Relaxed structures: In6AlSb7

A uniaxial stress strained In6AlSb7 along [0001]. Positive strain is tensile. Indices refer to the conventional cell of the ordered crystal (R3m). On the cubic axes of the simpler crystal in which Al and In aren't told apart, [0001] is of the type <111>. The atoms and the rest of the lattice relaxed, so that the only stress is the imposed one.

In6AlSb7 (R3m), relaxed in PBEsol+D3 (SIESTA):
{"group": "R3m", "cell": {"a": 4.57, "c": 78.212}, "sites": [["Al", "3a", 0, 0, 0.9998], ["In", "3a", 0, 0, 0.1426], ["In", "3a", 0, 0, 0.2873], ["In", "3a", 0, 0, 0.4277], ["In", "3a", 0, 0, 0.5723], ["In", "3a", 0, 0, 0.7128], ["In", "3a", 0, 0, 0.8574], ["Sb", "3a", 0, 0, 0.0339], ["Sb", "3a", 0, 0, 0.1785], ["Sb", "3a", 0, 0, 0.3234], ["Sb", "3a", 0, 0, 0.4637], ["Sb", "3a", 0, 0, 0.6083], ["Sb", "3a", 0, 0, 0.7488], ["Sb", "3a", 0, 0, 0.8934]]}

In6AlSb7 (R3m), -2% uniaxial strain along [0001], relaxed in r2SCAN (VASP):
{"group": "R3m", "cell": {"a": 4.622, "c": 77.219}, "sites": [["Al", "3a", 0, 0, 0.0002], ["In", "3a", 0, 0, 0.1428], ["In", "3a", 0, 0, 0.2873], ["In", "3a", 0, 0, 0.4279], ["In", "3a", 0, 0, 0.5725], ["In", "3a", 0, 0, 0.713], ["In", "3a", 0, 0, 0.8577], ["Sb", "3a", 0, 0, 0.1064], ["Sb", "3a", 0, 0, 0.251], ["Sb", "3a", 0, 0, 0.3915], ["Sb", "3a", 0, 0, 0.5361], ["Sb", "3a", 0, 0, 0.6764], ["Sb", "3a", 0, 0, 0.8213], ["Sb", "3a", 0, 0, 0.9659]]}

In6AlSb7 (R3m), -2% uniaxial strain along [0001], relaxed in PBEsol (VASP):
{"group": "R3m", "cell": {"a": 4.602, "c": 76.776}, "sites": [["Al", "3a", 0, 0, 0.9997], ["In", "3a", 0, 0, 0.1423], ["In", "3a", 0, 0, 0.287], ["In", "3a", 0, 0, 0.4275], ["In", "3a", 0, 0, 0.5721], ["In", "3a", 0, 0, 0.7126], ["In", "3a", 0, 0, 0.8572], ["Sb", "3a", 0, 0, 0.0342], ["Sb", "3a", 0, 0, 0.1788], ["Sb", "3a", 0, 0, 0.3236], ["Sb", "3a", 0, 0, 0.4639], ["Sb", "3a", 0, 0, 0.6085], ["Sb", "3a", 0, 0, 0.749], ["Sb", "3a", 0, 0, 0.8936]]}

In6AlSb7 (R3m), -2% uniaxial strain along [0001], relaxed in PBEsol+D3 (SIESTA):
{"group": "R3m", "cell": {"a": 4.594, "c": 76.654}, "sites": [["Al", "3a", 0, 0, 0.9996], ["In", "3a", 0, 0, 0.1423], ["In", "3a", 0, 0, 0.2871], ["In", "3a", 0, 0, 0.4274], ["In", "3a", 0, 0, 0.5721], ["In", "3a", 0, 0, 0.7126], ["In", "3a", 0, 0, 0.8572], ["Sb", "3a", 0, 0, 0.0341], ["Sb", "3a", 0, 0, 0.1788], ["Sb", "3a", 0, 0, 0.3237], ["Sb", "3a", 0, 0, 0.4639], ["Sb", "3a", 0, 0, 0.6085], ["Sb", "3a", 0, 0, 0.749], ["Sb", "3a", 0, 0, 0.8937]]}

In6AlSb7 (R3m), -1% uniaxial strain along [0001], relaxed in r2SCAN (VASP):
{"group": "R3m", "cell": {"a": 4.611, "c": 78.007}, "sites": [["Al", "3a", 0, 0, 0.0001], ["In", "3a", 0, 0, 0.1427], ["In", "3a", 0, 0, 0.2872], ["In", "3a", 0, 0, 0.4278], ["In", "3a", 0, 0, 0.5724], ["In", "3a", 0, 0, 0.7129], ["In", "3a", 0, 0, 0.8575], ["Sb", "3a", 0, 0, 0.1065], ["Sb", "3a", 0, 0, 0.2511], ["Sb", "3a", 0, 0, 0.3916], ["Sb", "3a", 0, 0, 0.5362], ["Sb", "3a", 0, 0, 0.6765], ["Sb", "3a", 0, 0, 0.8214], ["Sb", "3a", 0, 0, 0.966]]}

In6AlSb7 (R3m), -1% uniaxial strain along [0001], relaxed in PBEsol (VASP):
{"group": "R3m", "cell": {"a": 4.59, "c": 77.56}, "sites": [["Al", "3a", 0, 0, 0.9998], ["In", "3a", 0, 0, 0.1424], ["In", "3a", 0, 0, 0.2871], ["In", "3a", 0, 0, 0.4276], ["In", "3a", 0, 0, 0.5722], ["In", "3a", 0, 0, 0.7127], ["In", "3a", 0, 0, 0.8573], ["Sb", "3a", 0, 0, 0.0341], ["Sb", "3a", 0, 0, 0.1787], ["Sb", "3a", 0, 0, 0.3235], ["Sb", "3a", 0, 0, 0.4638], ["Sb", "3a", 0, 0, 0.6084], ["Sb", "3a", 0, 0, 0.7489], ["Sb", "3a", 0, 0, 0.8935]]}

In6AlSb7 (R3m), -1% uniaxial strain along [0001], relaxed in PBEsol+D3 (SIESTA):
{"group": "R3m", "cell": {"a": 4.581, "c": 77.436}, "sites": [["Al", "3a", 0, 0, 0.0003], ["In", "3a", 0, 0, 0.1427], ["In", "3a", 0, 0, 0.2873], ["In", "3a", 0, 0, 0.4278], ["In", "3a", 0, 0, 0.5724], ["In", "3a", 0, 0, 0.7128], ["In", "3a", 0, 0, 0.8576], ["Sb", "3a", 0, 0, 0.1065], ["Sb", "3a", 0, 0, 0.2511], ["Sb", "3a", 0, 0, 0.3916], ["Sb", "3a", 0, 0, 0.5362], ["Sb", "3a", 0, 0, 0.6765], ["Sb", "3a", 0, 0, 0.8213], ["Sb", "3a", 0, 0, 0.966]]}

In6AlSb7 (R3m), +1% uniaxial strain along [0001], relaxed in r2SCAN (VASP):
{"group": "R3m", "cell": {"a": 4.59, "c": 79.583}, "sites": [["Al", "3a", 0, 0, 0], ["In", "3a", 0, 0, 0.1425], ["In", "3a", 0, 0, 0.2871], ["In", "3a", 0, 0, 0.4276], ["In", "3a", 0, 0, 0.5722], ["In", "3a", 0, 0, 0.7127], ["In", "3a", 0, 0, 0.8574], ["Sb", "3a", 0, 0, 0.1067], ["Sb", "3a", 0, 0, 0.2513], ["Sb", "3a", 0, 0, 0.3918], ["Sb", "3a", 0, 0, 0.5364], ["Sb", "3a", 0, 0, 0.6767], ["Sb", "3a", 0, 0, 0.8215], ["Sb", "3a", 0, 0, 0.9662]]}

In6AlSb7 (R3m), +1% uniaxial strain along [0001], relaxed in PBEsol (VASP):
{"group": "R3m", "cell": {"a": 4.569, "c": 79.126}, "sites": [["Al", "3a", 0, 0, 0], ["In", "3a", 0, 0, 0.1426], ["In", "3a", 0, 0, 0.2873], ["In", "3a", 0, 0, 0.4278], ["In", "3a", 0, 0, 0.5724], ["In", "3a", 0, 0, 0.713], ["In", "3a", 0, 0, 0.8575], ["Sb", "3a", 0, 0, 0.0339], ["Sb", "3a", 0, 0, 0.1785], ["Sb", "3a", 0, 0, 0.3232], ["Sb", "3a", 0, 0, 0.4636], ["Sb", "3a", 0, 0, 0.6082], ["Sb", "3a", 0, 0, 0.7487], ["Sb", "3a", 0, 0, 0.8933]]}

In6AlSb7 (R3m), +1% uniaxial strain along [0001], relaxed in PBEsol+D3 (SIESTA):
{"group": "R3m", "cell": {"a": 4.56, "c": 79.0}, "sites": [["Al", "3a", 0, 0, 0.0001], ["In", "3a", 0, 0, 0.1425], ["In", "3a", 0, 0, 0.2871], ["In", "3a", 0, 0, 0.4276], ["In", "3a", 0, 0, 0.5722], ["In", "3a", 0, 0, 0.7126], ["In", "3a", 0, 0, 0.8573], ["Sb", "3a", 0, 0, 0.1067], ["Sb", "3a", 0, 0, 0.2513], ["Sb", "3a", 0, 0, 0.3918], ["Sb", "3a", 0, 0, 0.5364], ["Sb", "3a", 0, 0, 0.6767], ["Sb", "3a", 0, 0, 0.8216], ["Sb", "3a", 0, 0, 0.9662]]}

In6AlSb7 (R3m), +2% uniaxial strain along [0001], relaxed in r2SCAN (VASP):
{"group": "R3m", "cell": {"a": 4.581, "c": 80.371}, "sites": [["Al", "3a", 0, 0, 0.9999], ["In", "3a", 0, 0, 0.1424], ["In", "3a", 0, 0, 0.287], ["In", "3a", 0, 0, 0.4275], ["In", "3a", 0, 0, 0.5722], ["In", "3a", 0, 0, 0.7126], ["In", "3a", 0, 0, 0.8573], ["Sb", "3a", 0, 0, 0.1067], ["Sb", "3a", 0, 0, 0.2514], ["Sb", "3a", 0, 0, 0.3918], ["Sb", "3a", 0, 0, 0.5365], ["Sb", "3a", 0, 0, 0.6768], ["Sb", "3a", 0, 0, 0.8216], ["Sb", "3a", 0, 0, 0.9663]]}

In6AlSb7 (R3m), +2% uniaxial strain along [0001], relaxed in PBEsol (VASP):
{"group": "R3m", "cell": {"a": 4.559, "c": 79.91}, "sites": [["Al", "3a", 0, 0, 0.0001], ["In", "3a", 0, 0, 0.1427], ["In", "3a", 0, 0, 0.2874], ["In", "3a", 0, 0, 0.4279], ["In", "3a", 0, 0, 0.5725], ["In", "3a", 0, 0, 0.713], ["In", "3a", 0, 0, 0.8576], ["Sb", "3a", 0, 0, 0.0338], ["Sb", "3a", 0, 0, 0.1784], ["Sb", "3a", 0, 0, 0.3232], ["Sb", "3a", 0, 0, 0.4635], ["Sb", "3a", 0, 0, 0.6081], ["Sb", "3a", 0, 0, 0.7486], ["Sb", "3a", 0, 0, 0.8933]]}

In6AlSb7 (R3m), +2% uniaxial strain along [0001], relaxed in PBEsol+D3 (SIESTA):
{"group": "R3m", "cell": {"a": 4.549, "c": 79.783}, "sites": [["Al", "3a", 0, 0, 0], ["In", "3a", 0, 0, 0.1424], ["In", "3a", 0, 0, 0.287], ["In", "3a", 0, 0, 0.4275], ["In", "3a", 0, 0, 0.5721], ["In", "3a", 0, 0, 0.7126], ["In", "3a", 0, 0, 0.8572], ["Sb", "3a", 0, 0, 0.1068], ["Sb", "3a", 0, 0, 0.2514], ["Sb", "3a", 0, 0, 0.3919], ["Sb", "3a", 0, 0, 0.5365], ["Sb", "3a", 0, 0, 0.6768], ["Sb", "3a", 0, 0, 0.8216], ["Sb", "3a", 0, 0, 0.9663]]}

In6AlSb7 (R3m), +2% uniaxial strain along [0001], other dimensions held, relaxed in r2SCAN (VASP):
{"group": "R3m", "cell": {"a": 4.601, "c": 80.371}, "sites": [["Al", "3a", 0, 0, 0.9999], ["In", "3a", 0, 0, 0.1424], ["In", "3a", 0, 0, 0.287], ["In", "3a", 0, 0, 0.4275], ["In", "3a", 0, 0, 0.5722], ["In", "3a", 0, 0, 0.7126], ["In", "3a", 0, 0, 0.8573], ["Sb", "3a", 0, 0, 0.1067], ["Sb", "3a", 0, 0, 0.2514], ["Sb", "3a", 0, 0, 0.3918], ["Sb", "3a", 0, 0, 0.5365], ["Sb", "3a", 0, 0, 0.6768], ["Sb", "3a", 0, 0, 0.8216], ["Sb", "3a", 0, 0, 0.9662]]}

In6AlSb7 (R3m), +2% uniaxial strain along [0001], other dimensions held, relaxed in PBEsol (VASP):
{"group": "R3m", "cell": {"a": 4.579, "c": 79.91}, "sites": [["Al", "3a", 0, 0, 0.0001], ["In", "3a", 0, 0, 0.1427], ["In", "3a", 0, 0, 0.2873], ["In", "3a", 0, 0, 0.4278], ["In", "3a", 0, 0, 0.5725], ["In", "3a", 0, 0, 0.713], ["In", "3a", 0, 0, 0.8576], ["Sb", "3a", 0, 0, 0.0338], ["Sb", "3a", 0, 0, 0.1784], ["Sb", "3a", 0, 0, 0.3232], ["Sb", "3a", 0, 0, 0.4635], ["Sb", "3a", 0, 0, 0.6081], ["Sb", "3a", 0, 0, 0.7487], ["Sb", "3a", 0, 0, 0.8933]]}

In6AlSb7 (R3m), +2% uniaxial strain along [0001], other dimensions held, relaxed in PBEsol+D3 (SIESTA):
{"group": "R3m", "cell": {"a": 4.57, "c": 79.783}, "sites": [["Al", "3a", 0, 0, 0], ["In", "3a", 0, 0, 0.1427], ["In", "3a", 0, 0, 0.2874], ["In", "3a", 0, 0, 0.4278], ["In", "3a", 0, 0, 0.5725], ["In", "3a", 0, 0, 0.713], ["In", "3a", 0, 0, 0.8576], ["Sb", "3a", 0, 0, 0.0338], ["Sb", "3a", 0, 0, 0.1784], ["Sb", "3a", 0, 0, 0.3232], ["Sb", "3a", 0, 0, 0.4635], ["Sb", "3a", 0, 0, 0.6081], ["Sb", "3a", 0, 0, 0.7487], ["Sb", "3a", 0, 0, 0.8933]]}
